Relaxed structures: W5Ge4Si6

Biaxial strain was applied to W5Ge4Si6 in the (001) plane. Positive strain is tensile. Indices refer to the conventional cell of the ordered crystal (Cm). On the tetragonal axes of the simpler crystal in which Si and Ge aren't told apart, (001) is of the type {103}. The atoms and the rest of the lattice relaxed, so that the only stress is the imposed one.

W5Ge4Si6 (Cm), -2% biaxial strain in the (001) plane, relaxed in PBEsol:
{"group": "Cm", "cell": {"a": 12.325, "b": 3.181, "c": 10.352, "beta": 90.09}, "sites": [["Ge", "2a", 0.0647, 0, 0.3999], ["Ge", "2a", 0.2345, 0.5, 0.3967], ["Ge", "2a", 0.2674, 0, 0.6038], ["Ge", "2a", 0.333, 0, 0.9995], ["Si", "2a", 0.0338, 0.5, 0.1945], ["Si", "2a", 0.1325, 0, 0.8011], ["Si", "2a", 0.1644, 0.5, 0.9995], ["Si", "2a", 0.3684, 0.5, 0.2022], ["Si", "2a", 0.4356, 0.5, 0.602], ["Si", "2a", 0.4666, 0, 0.8007], ["W", "2a", 0.0022, 0, 0.9998], ["W", "2a", 0.0969, 0.5, 0.6053], ["W", "2a", 0.2, 0, 0.1966], ["W", "2a", 0.2998, 0.5, 0.8005], ["W", "2a", 0.4008, 0, 0.398]]}

W5Ge4Si6 (Cm), -1% biaxial strain in the (001) plane, relaxed in PBEsol:
{"group": "Cm", "cell": {"a": 12.45, "b": 3.213, "c": 10.31, "beta": 90.07}, "sites": [["Ge", "2a", 0.0644, 0, 0.3998], ["Ge", "2a", 0.2347, 0.5, 0.3967], ["Ge", "2a", 0.2671, 0, 0.6039], ["Ge", "2a", 0.3332, 0, 0.9994], ["Si", "2a", 0.034, 0.5, 0.1945], ["Si", "2a", 0.1326, 0, 0.801], ["Si", "2a", 0.1642, 0.5, 0.9995], ["Si", "2a", 0.3683, 0.5, 0.2022], ["Si", "2a", 0.4358, 0.5, 0.602], ["Si", "2a", 0.4664, 0, 0.8008], ["W", "2a", 0.0023, 0, 0.9998], ["W", "2a", 0.0968, 0.5, 0.6053], ["W", "2a", 0.2, 0, 0.1966], ["W", "2a", 0.2998, 0.5, 0.8005], ["W", "2a", 0.4008, 0, 0.3979]]}

W5Ge4Si6 (Cm), +1% biaxial strain in the (001) plane, relaxed in PBEsol:
{"group": "Cm", "cell": {"a": 12.702, "b": 3.278, "c": 10.229, "beta": 90.03}, "sites": [["Ge", "2a", 0.0638, 0, 0.3997], ["Ge", "2a", 0.2351, 0.5, 0.3965], ["Ge", "2a", 0.2667, 0, 0.604], ["Ge", "2a", 0.3335, 0, 0.9993], ["Si", "2a", 0.0343, 0.5, 0.1944], ["Si", "2a", 0.1328, 0, 0.8007], ["Si", "2a", 0.1637, 0.5, 0.9997], ["Si", "2a", 0.3682, 0.5, 0.2023], ["Si", "2a", 0.4362, 0.5, 0.6022], ["Si", "2a", 0.4661, 0, 0.801], ["W", "2a", 0.0023, 0, 0.9998], ["W", "2a", 0.0965, 0.5, 0.6053], ["W", "2a", 0.1998, 0, 0.1966], ["W", "2a", 0.2997, 0.5, 0.8004], ["W", "2a", 0.4009, 0, 0.3979]]}

W5Ge4Si6 (Cm), +2% biaxial strain in the (001) plane, relaxed in PBEsol:
{"group": "Cm", "cell": {"a": 12.828, "b": 3.31, "c": 10.189, "beta": 90.02}, "sites": [["Ge", "2a", 0.0635, 0, 0.3997], ["Ge", "2a", 0.2352, 0.5, 0.3964], ["Ge", "2a", 0.2666, 0, 0.6041], ["Ge", "2a", 0.3335, 0, 0.9993], ["Si", "2a", 0.0344, 0.5, 0.1944], ["Si", "2a", 0.1328, 0, 0.8006], ["Si", "2a", 0.1636, 0.5, 0.9998], ["Si", "2a", 0.3683, 0.5, 0.2024], ["Si", "2a", 0.4364, 0.5, 0.6022], ["Si", "2a", 0.466, 0, 0.8012], ["W", "2a", 0.0024, 0, 0.9999], ["W", "2a", 0.0963, 0.5, 0.6054], ["W", "2a", 0.1998, 0, 0.1966], ["W", "2a", 0.2996, 0.5, 0.8004], ["W", "2a", 0.4009, 0, 0.3979]]}

W5Ge4Si6 (Cm), +2% biaxial strain in the (001) plane, other dimensions held, relaxed in PBEsol:
{"group": "Cm", "cell": {"a": 12.828, "b": 3.31, "c": 10.269, "beta": 90.05}, "sites": [["Ge", "2a", 0.0635, 0, 0.3999], ["Ge", "2a", 0.2353, 0.5, 0.3962], ["Ge", "2a", 0.2666, 0, 0.6043], ["Ge", "2a", 0.3335, 0, 0.9991], ["Si", "2a", 0.0345, 0.5, 0.1941], ["Si", "2a", 0.1328, 0, 0.8005], ["Si", "2a", 0.1635, 0.5, 0.9999], ["Si", "2a", 0.3682, 0.5, 0.2025], ["Si", "2a", 0.4364, 0.5, 0.6021], ["Si", "2a", 0.4659, 0, 0.8013], ["W", "2a", 0.0025, 0, 0.9998], ["W", "2a", 0.0962, 0.5, 0.6056], ["W", "2a", 0.1998, 0, 0.1965], ["W", "2a", 0.2996, 0.5, 0.8003], ["W", "2a", 0.4009, 0, 0.3978]]}
